Relaxed structures: In2GaAlS6

Hydrostatic pressure was applied to In2GaAlS6. The atoms and the lattice relaxed at each pressure.

In2GaAlS6 (P-6m2), at 2 GPa, relaxed in PBE (VASP):
{"group": "P-6m2", "cell": {"a": 3.963, "c": 15.371}, "sites": [["Al", "1f", "2/3", "1/3", 0.5], ["Ga", "1c", "1/3", "2/3", 0], ["In", "2g", 0, 0, 0.252], ["S", "1a", 0, 0, 0], ["S", "1b", 0, 0, 0.5], ["S", "2h", "1/3", "2/3", 0.1636], ["S", "2i", "2/3", "1/3", 0.3412]]}

In2GaAlS6 (P-6m2), at 3 GPa, relaxed in PBE (VASP):
{"group": "P-6m2", "cell": {"a": 3.948, "c": 15.311}, "sites": [["Al", "1f", "2/3", "1/3", 0.5], ["Ga", "1c", "1/3", "2/3", 0], ["In", "2g", 0, 0, 0.252], ["S", "1a", 0, 0, 0], ["S", "1b", 0, 0, 0.5], ["S", "2h", "1/3", "2/3", 0.1635], ["S", "2i", "2/3", "1/3", 0.3413]]}
